TaW3Mo3Al (R3)

This crystal was modelled from TaNb3Mo3Al (R3; itself made from Mo3Al by substitution) by replacing Nb by W.

How was it computed?
We optimised the atoms and lattice with plane-wave r2SCAN in our DFT code, keeping the symmetry. For comparison we relaxed it with PBEsol (our DFT code).

Computing times, on virtual CPUs of a shared AMD EPYC server
Method | k-points | One run
r2SCAN (our DFT code) | 7×7×7 | 68 s on 1 CPU
PBEsol (our DFT code) | 7×7×7 | 46 s on 1 CPU
SCAN (VASP) | 7×7×7 | not given
HSE06 (our DFT code) | 6×6×6 | 83 s on 4 CPUs
HISS (our DFT code) | 6×6×6 | 77 s on 4 CPUs
PBEsol+DMFT (w2dynamics) | 8×8×8 | not given
One run is the wall time to compute the 8-atom cell from scratch, at fixed geometry with those k-points, plus any analysis of its bands, orbitals and charges, which differs between methods. DMFT's k-points and times are for primitive cells, which can have fewer atoms, and one run covers its bands and all the iterations of its loop.

The resistivity is only the part that phonons cause in a perfect, ordered crystal, by the Boltzmann equation with harmonic phonons and no thermal expansion. In tests, half of 74 compounds measured 1.1 to 2 times r2SCAN's value, or 1.2 to 2.1 times PBEsol's, in part from their defects. A quarter measured more, carbides often several times as much, and a few about a third less than was computed. Spin-orbit coupling is left out, and can matter with Ta or W: in tests with Ta, W, Re, Ir and Pt, leaving it out put the resistivity 4 to 36% low. With a mean free path under about 3 nm a real metal's resistivity begins to saturate. That is left out, and may be why PBEsol puts titanium's and vanadium's about 25% high. Vanadium's is 60% high in r2SCAN, which makes its coupling too strong. The mean over directions is the inverse of the mean conductivity, and is near a polycrystal's value.

What does the calculation predict?
Formation energy (eV/atom): r2SCAN gives 0.007, PBEsol gives 0.004
Volume per atom (Å³): r2SCAN gives 15.95, PBEsol gives 15.71
Resistivity from phonons at 300 K (mean over directions), in μΩ cm: r2SCAN gives 53.7, PBEsol gives 46.0
Bulk modulus (GPa): PBEsol gives 257

It has no band gap in r2SCAN, and the states at the Fermi level are mainly Mo d and W d. It has none in HSE06 or HISS either. VdW-DF2 in the program VASP disagrees on the volume per atom, giving 17.13 Å³. Dynamical mean-field theory (PBEsol+DMFT in w2dynamics; U = 3.2 eV and J = 0.53 eV on Mo d) describes the paramagnet at 600 K. Such results depend on U and J. The paramagnet is a Fermi liquid. It has a mass enhancement of 1.0 and no large unscreened d moment.

What is known of its stability?
At 0 K, r2SCAN finds no imaginary vibration in a supercell of 64 atoms.

Where are the atoms?
data_TaW3Mo3Al
_symmetry_space_group_name_H-M 'R3'
_symmetry_Int_Tables_number 146
_cell_length_a 7.122
_cell_length_b 7.122
_cell_length_c 8.717
_cell_angle_alpha 90
_cell_angle_beta 90
_cell_angle_gamma 120
loop_
_atom_site_label
_atom_site_fract_x
_atom_site_fract_y
_atom_site_fract_z
Al1 0 0 0.5024
W1 0.2472 0.2487 0.2507
Mo1 0.4155 0.0809 0.0827
Ta1 0 0 0.9976